Relaxed structures: Sb4SeTe5

In Sb4SeTe5, one Sb atom in 16 (site 2 of 4) was replaced by Ge or Sn. All runs used one cell of 40 atoms, in which the atoms and the lattice relaxed.

Sb4SeTe5 (R3m), relaxed in r2SCAN+D3(BJ):
{"group": "R3m", "cell": {"a": 4.236, "c": 61.182}, "sites": [["Sb", "3a", 0, 0, 0.1969], ["Sb", "3a", 0, 0, 0.3023], ["Sb", "3a", 0, 0, 0.7008], ["Sb", "3a", 0, 0, 0.7983], ["Se", "3a", 0, 0, 0.1083], ["Te", "3a", 0, 0, 0.0013], ["Te", "3a", 0, 0, 0.3954], ["Te", "3a", 0, 0, 0.4974], ["Te", "3a", 0, 0, 0.6075], ["Te", "3a", 0, 0, 0.8917]]}

Sb4SeTe5 (R3m), relaxed in rVV10:
{"group": "R3m", "cell": {"a": 4.348, "c": 60.535}, "sites": [["Sb", "3a", 0, 0, 0.1979], ["Sb", "3a", 0, 0, 0.3014], ["Sb", "3a", 0, 0, 0.702], ["Sb", "3a", 0, 0, 0.7973], ["Se", "3a", 0, 0, 0.1064], ["Te", "3a", 0, 0, 0.0013], ["Te", "3a", 0, 0, 0.3972], ["Te", "3a", 0, 0, 0.4972], ["Te", "3a", 0, 0, 0.6059], ["Te", "3a", 0, 0, 0.8933]]}

Ge substituting for Sb (site 2 of 4) in Sb4SeTe5 (R3m), 1 in 16, relaxed in r2SCAN+D3(BJ):
{"group": "R3m", "cell": {"a": 8.415, "c": 60.951}, "sites": [["Ge", "3a", 0, 0, 0.7959], ["Sb", "3a", 0, 0, 0.1932], ["Sb", "3a", 0, 0, 0.3023], ["Sb", "3a", 0, 0, 0.7016], ["Sb", "9b", 0.0006, 0.5003, 0.3022], ["Sb", "9b", 0.0015, 0.5007, 0.1975], ["Sb", "9b", 0.1667, 0.3334, 0.035], ["Sb", "9b", 0.1667, 0.3334, 0.1315], ["Se", "3a", 0, 0, 0.1075], ["Se", "9b", 0.17, 0.3401, 0.4414], ["Te", "3a", 0, 0, 0.0016], ["Te", "3a", 0, 0, 0.3966], ["Te", "3a", 0, 0, 0.4973], ["Te", "3a", 0, 0, 0.6069], ["Te", "3a", 0, 0, 0.8924], ["Te", "9b", 0.0003, 0.5002, 0.3965], ["Te", "9b", 0.0037, 0.5019, 0.8916], ["Te", "9b", 0.0045, 0.5023, 0.497], ["Te", "9b", 0.1667, 0.3334, 0.335], ["Te", "9b", 0.1669, 0.3338, 0.9405]]}

Ge substituting for Sb (site 2 of 4) in Sb4SeTe5 (R3m), 1 in 16, relaxed in rVV10:
{"group": "R3m", "cell": {"a": 8.633, "c": 60.716}, "sites": [["Ge", "3a", 0, 0, 0.2045], ["Sb", "3a", 0, 0, 0.2975], ["Sb", "3a", 0, 0, 0.6985], ["Sb", "3a", 0, 0, 0.8058], ["Sb", "9b", 0.0003, 0.5001, 0.2974], ["Sb", "9b", 0.0005, 0.5002, 0.2026], ["Sb", "9b", 0.167, 0.3339, 0.0319], ["Sb", "9b", 0.1672, 0.3343, 0.1351], ["Se", "3a", 0, 0, 0.8939], ["Se", "9b", 0.0063, 0.5031, 0.8933], ["Te", "3a", 0, 0, 0.1063], ["Te", "3a", 0, 0, 0.3944], ["Te", "3a", 0, 0, 0.5028], ["Te", "3a", 0, 0, 0.6021], ["Te", "3a", 0, 0, 0.9985], ["Te", "9b", 0.0001, 0.5, 0.9985], ["Te", "9b", 0.0006, 0.5003, 0.3942], ["Te", "9b", 0.1669, 0.3339, 0.9355], ["Te", "9b", 0.1685, 0.337, 0.4404], ["Te", "9b", 0.1688, 0.3377, 0.8364]]}

Sn substituting for Sb (site 2 of 4) in Sb4SeTe5 (R3m), 1 in 16, relaxed in r2SCAN+D3(BJ):
{"group": "R3m", "cell": {"a": 8.447, "c": 60.978}, "sites": [["Sb", "3a", 0, 0, 0.2987], ["Sb", "3a", 0, 0, 0.6979], ["Sb", "3a", 0, 0, 0.8051], ["Sb", "9b", 0.0001, 0.5001, 0.2986], ["Sb", "9b", 0.0022, 0.5011, 0.2019], ["Sb", "9b", 0.1669, 0.3337, 0.0311], ["Sb", "9b", 0.1672, 0.3343, 0.1358], ["Se", "3a", 0, 0, 0.8923], ["Se", "9b", 0.1709, 0.3418, 0.226], ["Sn", "3a", 0, 0, 0.2028], ["Te", "3a", 0, 0, 0.1077], ["Te", "3a", 0, 0, 0.3929], ["Te", "3a", 0, 0, 0.5026], ["Te", "3a", 0, 0, 0.6039], ["Te", "3a", 0, 0, 0.9986], ["Te", "9b", 0, 0.5, 0.6039], ["Te", "9b", 0.0002, 0.5001, 0.9985], ["Te", "9b", 0.0002, 0.5001, 0.3928], ["Te", "9b", 0.1668, 0.3336, 0.8357], ["Te", "9b", 0.1674, 0.3348, 0.4414]]}

Sn substituting for Sb (site 2 of 4) in Sb4SeTe5 (R3m), 1 in 16, relaxed in rVV10:
{"group": "R3m", "cell": {"a": 8.668, "c": 60.694}, "sites": [["Sb", "3a", 0, 0, 0.1959], ["Sb", "3a", 0, 0, 0.3014], ["Sb", "3a", 0, 0, 0.7023], ["Sb", "9b", 0.0004, 0.5002, 0.3014], ["Sb", "9b", 0.0007, 0.5004, 0.1984], ["Sb", "9b", 0.1667, 0.3334, 0.0356], ["Sb", "9b", 0.1679, 0.3358, 0.1306], ["Se", "3a", 0, 0, 0.1063], ["Se", "9b", 0.0089, 0.5045, 0.1059], ["Sn", "3a", 0, 0, 0.7964], ["Te", "3a", 0, 0, 0.0013], ["Te", "3a", 0, 0, 0.3973], ["Te", "3a", 0, 0, 0.4973], ["Te", "3a", 0, 0, 0.6057], ["Te", "3a", 0, 0, 0.8936], ["Te", "9b", 0.0012, 0.5006, 0.8934], ["Te", "9b", 0.1668, 0.3336, 0.7308], ["Te", "9b", 0.1668, 0.3337, 0.9391], ["Te", "9b", 0.1669, 0.3337, 0.3347], ["Te", "9b", 0.167, 0.3341, 0.8311]]}
